Relaxed structures: Cd3Hg3S4Te2

In Cd3Hg3S4Te2, one Te atom in 6 (site 1 of 2) was replaced by As, I or Bi. All runs used one cell of 36 atoms, in which the atoms and the lattice relaxed.

Cd3Hg3S4Te2 (P3m1), relaxed in r2SCAN+D4:
{"group": "P3m1", "cell": {"a": 4.307, "c": 21.181}, "sites": [["Cd", "1a", 0, 0, 0.1538], ["Cd", "1b", "1/3", "2/3", 0.6551], ["Cd", "1b", "1/3", "2/3", 0.9999], ["Hg", "1a", 0, 0, 0.5001], ["Hg", "1a", 0, 0, 0.847], ["Hg", "1b", "1/3", "2/3", 0.3455], ["S", "1a", 0, 0, 0.6222], ["S", "1a", 0, 0, 0.9672], ["S", "1b", "1/3", "2/3", 0.1204], ["S", "1b", "1/3", "2/3", 0.4653], ["Te", "1a", 0, 0, 0.288], ["Te", "1b", "1/3", "2/3", 0.7896]]}

As substituting for Te (site 1 of 2) in Cd3Hg3S4Te2 (P3m1), 1 in 6, spin-polarized, relaxed in r2SCAN:
{"group": "P31m", "cell": {"a": 7.433, "c": 21.288}, "sites": [["As", "1a", 0, 0, 0.7147], ["Cd", "1a", 0, 0, 0.8393], ["Cd", "2b", "1/3", "2/3", 0.8427], ["Cd", "3c", 0, 0.6648, 0.3464], ["Cd", "3c", 0, 0.6676, 0.9973], ["Hg", "1a", 0, 0, 0.1527], ["Hg", "1a", 0, 0, 0.4995], ["Hg", "2b", "1/3", "2/3", 0.1512], ["Hg", "2b", "1/3", "2/3", 0.5036], ["Hg", "3c", 0, 0.6994, 0.6582], ["S", "1a", 0, 0, 0.0332], ["S", "1a", 0, 0, 0.3777], ["S", "2b", "1/3", "2/3", 0.0322], ["S", "2b", "1/3", "2/3", 0.3803], ["S", "3c", 0, 0.6673, 0.8777], ["S", "3c", 0, 0.668, 0.5372], ["Te", "2b", "1/3", "2/3", 0.7085], ["Te", "3c", 0, 0.6655, 0.2111]]}

As substituting for Te (site 1 of 2) in Cd3Hg3S4Te2 (P3m1), 1 in 6, spin-polarized, relaxed in PBEsol:
{"group": "P31m", "cell": {"a": 7.358, "c": 21.121}, "sites": [["As", "1a", 0, 0, 0.7148], ["Cd", "1a", 0, 0, 0.8391], ["Cd", "2b", "1/3", "2/3", 0.8426], ["Cd", "3c", 0, 0.6649, 0.346], ["Cd", "3c", 0, 0.6676, 0.9971], ["Hg", "1a", 0, 0, 0.1525], ["Hg", "1a", 0, 0, 0.4995], ["Hg", "2b", "1/3", "2/3", 0.1511], ["Hg", "2b", "1/3", "2/3", 0.5033], ["Hg", "3c", 0, 0.6976, 0.658], ["S", "1a", 0, 0, 0.0335], ["S", "1a", 0, 0, 0.3779], ["S", "2b", "1/3", "2/3", 0.0324], ["S", "2b", "1/3", "2/3", 0.3805], ["S", "3c", 0, 0.6674, 0.8777], ["S", "3c", 0, 0.668, 0.5375], ["Te", "2b", "1/3", "2/3", 0.709], ["Te", "3c", 0, 0.6655, 0.2114]]}

As substituting for Te (site 1 of 2) in Cd3Hg3S4Te2 (P3m1), 1 in 6, spin-polarized, relaxed in r2SCAN+D4:
{"group": "P31m", "cell": {"a": 7.401, "c": 21.202}, "sites": [["As", "1a", 0, 0, 0.7152], ["Cd", "1a", 0, 0, 0.8397], ["Cd", "2b", "1/3", "2/3", 0.8426], ["Cd", "3c", 0, 0.6646, 0.3464], ["Cd", "3c", 0, 0.6676, 0.9973], ["Hg", "1a", 0, 0, 0.1527], ["Hg", "1a", 0, 0, 0.4993], ["Hg", "2b", "1/3", "2/3", 0.1511], ["Hg", "2b", "1/3", "2/3", 0.5037], ["Hg", "3c", 0, 0.6998, 0.658], ["S", "1a", 0, 0, 0.0332], ["S", "1a", 0, 0, 0.3775], ["S", "2b", "1/3", "2/3", 0.0321], ["S", "2b", "1/3", "2/3", 0.3804], ["S", "3c", 0, 0.6671, 0.8777], ["S", "3c", 0, 0.6681, 0.5372], ["Te", "2b", "1/3", "2/3", 0.7085], ["Te", "3c", 0, 0.6654, 0.2113]]}

I substituting for Te (site 1 of 2) in Cd3Hg3S4Te2 (P3m1), 1 in 6, relaxed in r2SCAN:
{"group": "P31m", "cell": {"a": 7.513, "c": 21.419}, "sites": [["Cd", "1a", 0, 0, 0.8527], ["Cd", "2b", "1/3", "2/3", 0.8527], ["Cd", "3c", 0, 0.6666, 0.0026], ["Cd", "3c", 0, 0.6688, 0.343], ["Hg", "1a", 0, 0, 0.1531], ["Hg", "1a", 0, 0, 0.5003], ["Hg", "2b", "1/3", "2/3", 0.1538], ["Hg", "2b", "1/3", "2/3", 0.4955], ["Hg", "3c", 0, 0.6221, 0.648], ["I", "1a", 0, 0, 0.7154], ["S", "1a", 0, 0, 0.0328], ["S", "1a", 0, 0, 0.3778], ["S", "2b", "1/3", "2/3", 0.0331], ["S", "2b", "1/3", "2/3", 0.3747], ["S", "3c", 0, 0.6654, 0.5336], ["S", "3c", 0, 0.6673, 0.8815], ["Te", "2b", "1/3", "2/3", 0.7164], ["Te", "3c", 0, 0.6673, 0.209]]}

I substituting for Te (site 1 of 2) in Cd3Hg3S4Te2 (P3m1), 1 in 6, relaxed in PBEsol:
{"group": "P31m", "cell": {"a": 7.434, "c": 21.234}, "sites": [["Cd", "1a", 0, 0, 0.8534], ["Cd", "2b", "1/3", "2/3", 0.8516], ["Cd", "3c", 0, 0.6663, 0.0022], ["Cd", "3c", 0, 0.668, 0.3429], ["Hg", "1a", 0, 0, 0.1528], ["Hg", "1a", 0, 0, 0.4992], ["Hg", "2b", "1/3", "2/3", 0.1536], ["Hg", "2b", "1/3", "2/3", 0.4961], ["Hg", "3c", 0, 0.6306, 0.6488], ["I", "1a", 0, 0, 0.7151], ["S", "1a", 0, 0, 0.0329], ["S", "1a", 0, 0, 0.3777], ["S", "2b", "1/3", "2/3", 0.0334], ["S", "2b", "1/3", "2/3", 0.3755], ["S", "3c", 0, 0.6662, 0.5337], ["S", "3c", 0, 0.6669, 0.8812], ["Te", "2b", "1/3", "2/3", 0.7161], ["Te", "3c", 0, 0.6673, 0.2094]]}

I substituting for Te (site 1 of 2) in Cd3Hg3S4Te2 (P3m1), 1 in 6, relaxed in r2SCAN+D4:
{"group": "P31m", "cell": {"a": 7.48, "c": 21.33}, "sites": [["Cd", "1a", 0, 0, 0.8526], ["Cd", "2b", "1/3", "2/3", 0.8528], ["Cd", "3c", 0, 0.6666, 0.0026], ["Cd", "3c", 0, 0.6688, 0.3431], ["Hg", "1a", 0, 0, 0.1528], ["Hg", "1a", 0, 0, 0.5004], ["Hg", "2b", "1/3", "2/3", 0.1536], ["Hg", "2b", "1/3", "2/3", 0.4955], ["Hg", "3c", 0, 0.6226, 0.6481], ["I", "1a", 0, 0, 0.7151], ["S", "1a", 0, 0, 0.0326], ["S", "1a", 0, 0, 0.3779], ["S", "2b", "1/3", "2/3", 0.0329], ["S", "2b", "1/3", "2/3", 0.3746], ["S", "3c", 0, 0.6654, 0.5335], ["S", "3c", 0, 0.6674, 0.8815], ["Te", "2b", "1/3", "2/3", 0.7169], ["Te", "3c", 0, 0.6674, 0.2092]]}

Bi substituting for Te (site 1 of 2) in Cd3Hg3S4Te2 (P3m1), 1 in 6, relaxed in r2SCAN:
{"group": "P31m", "cell": {"a": 7.459, "c": 21.48}, "sites": [["Bi", "1a", 0, 0, 0.7201], ["Cd", "1a", 0, 0, 0.8556], ["Cd", "2b", "1/3", "2/3", 0.8437], ["Cd", "3c", 0, 0.6619, 0.0009], ["Cd", "3c", 0, 0.6676, 0.3439], ["Hg", "1a", 0, 0, 0.1495], ["Hg", "1a", 0, 0, 0.4988], ["Hg", "2b", "1/3", "2/3", 0.155], ["Hg", "2b", "1/3", "2/3", 0.4976], ["Hg", "3c", 0, 0.6839, 0.6519], ["S", "1a", 0, 0, 0.0314], ["S", "1a", 0, 0, 0.3778], ["S", "2b", "1/3", "2/3", 0.0359], ["S", "2b", "1/3", "2/3", 0.3767], ["S", "3c", 0, 0.6614, 0.8818], ["S", "3c", 0, 0.6649, 0.5332], ["Te", "2b", "1/3", "2/3", 0.7101], ["Te", "3c", 0, 0.6705, 0.2106]]}

Bi substituting for Te (site 1 of 2) in Cd3Hg3S4Te2 (P3m1), 1 in 6, relaxed in PBEsol:
{"group": "P31m", "cell": {"a": 7.379, "c": 21.333}, "sites": [["Bi", "1a", 0, 0, 0.7195], ["Cd", "1a", 0, 0, 0.8541], ["Cd", "2b", "1/3", "2/3", 0.844], ["Cd", "3c", 0, 0.6623, 0.0006], ["Cd", "3c", 0, 0.6678, 0.3437], ["Hg", "1a", 0, 0, 0.1494], ["Hg", "1a", 0, 0, 0.499], ["Hg", "2b", "1/3", "2/3", 0.1545], ["Hg", "2b", "1/3", "2/3", 0.4973], ["Hg", "3c", 0, 0.6804, 0.6517], ["S", "1a", 0, 0, 0.032], ["S", "1a", 0, 0, 0.3782], ["S", "2b", "1/3", "2/3", 0.0362], ["S", "2b", "1/3", "2/3", 0.3769], ["S", "3c", 0, 0.6618, 0.8819], ["S", "3c", 0, 0.6648, 0.5335], ["Te", "2b", "1/3", "2/3", 0.7107], ["Te", "3c", 0, 0.6705, 0.211]]}

Bi substituting for Te (site 1 of 2) in Cd3Hg3S4Te2 (P3m1), 1 in 6, relaxed in r2SCAN+D4:
{"group": "P31m", "cell": {"a": 7.426, "c": 21.398}, "sites": [["Bi", "1a", 0, 0, 0.7209], ["Cd", "1a", 0, 0, 0.8564], ["Cd", "2b", "1/3", "2/3", 0.8435], ["Cd", "3c", 0, 0.6615, 0.001], ["Cd", "3c", 0, 0.6676, 0.3439], ["Hg", "1a", 0, 0, 0.149], ["Hg", "1a", 0, 0, 0.4988], ["Hg", "2b", "1/3", "2/3", 0.1551], ["Hg", "2b", "1/3", "2/3", 0.4976], ["Hg", "3c", 0, 0.6848, 0.6518], ["S", "1a", 0, 0, 0.0309], ["S", "1a", 0, 0, 0.3778], ["S", "2b", "1/3", "2/3", 0.0359], ["S", "2b", "1/3", "2/3", 0.3767], ["S", "3c", 0, 0.661, 0.8818], ["S", "3c", 0, 0.6649, 0.5331], ["Te", "2b", "1/3", "2/3", 0.71], ["Te", "3c", 0, 0.671, 0.2108]]}
